Relaxed structures: LaRu4Sb12

In LaRu4Sb12, every La atom was replaced by Ce, Pr or Eu. Each began in the structure of LaRu4Sb12, and the atoms and the lattice relaxed within its symmetry.

LaRu4Sb12 (Im-3), relaxed in PBEsol (VASP):
{"group": "Im-3", "cell": {"a": 9.267}, "sites": [["La", "2a", 0, 0, 0], ["Ru", "8c", 0.25, 0.25, 0.25], ["Sb", "24g", 0, 0.1589, 0.3405]]}

LaRu4Sb12 (Im-3), relaxed in r2SCAN+rVV10 (VASP):
{"group": "Im-3", "cell": {"a": 9.312}, "sites": [["La", "2a", 0, 0, 0], ["Ru", "8c", 0.25, 0.25, 0.25], ["Sb", "24g", 0, 0.1584, 0.3414]]}

LaRu4Sb12 (Im-3), relaxed in rev-vdW-DF2 (CP2K):
{"group": "Im-3", "cell": {"a": 9.466}, "sites": [["La", "2a", 0, 0, 0], ["Ru", "8c", 0.25, 0.25, 0.25], ["Sb", "24g", 0, 0.158, 0.3394]]}

CeRu4Sb12 (Im-3), relaxed in PBEsol (VASP):
{"group": "Im-3", "cell": {"a": 9.248}, "sites": [["Ce", "2a", 0, 0, 0], ["Ru", "8c", 0.25, 0.25, 0.25], ["Sb", "24g", 0, 0.1581, 0.3386]]}

CeRu4Sb12 (Im-3), relaxed in r2SCAN+rVV10 (VASP):
{"group": "Im-3", "cell": {"a": 9.292}, "sites": [["Ce", "2a", 0, 0, 0], ["Ru", "8c", 0.25, 0.25, 0.25], ["Sb", "24g", 0, 0.1576, 0.3395]]}

CeRu4Sb12 (Im-3), relaxed in rev-vdW-DF2 (CP2K):
{"group": "Im-3", "cell": {"a": 9.451}, "sites": [["Ce", "2a", 0, 0, 0], ["Ru", "8c", 0.25, 0.25, 0.25], ["Sb", "24g", 0, 0.1576, 0.338]]}

EuRu4Sb12 (Im-3), spin-polarized, relaxed in PBEsol (VASP):
{"group": "Im-3", "cell": {"a": 9.269}, "sites": [["Eu", "2a", 0, 0, 0], ["Ru", "8c", 0.25, 0.25, 0.25], ["Sb", "24g", 0, 0.1588, 0.3409]]}

EuRu4Sb12 (Im-3), spin-polarized, relaxed in r2SCAN+rVV10 (VASP):
{"group": "Im-3", "cell": {"a": 9.316}, "sites": [["Eu", "2a", 0, 0, 0], ["Ru", "8c", 0.25, 0.25, 0.25], ["Sb", "24g", 0, 0.1582, 0.3418]]}
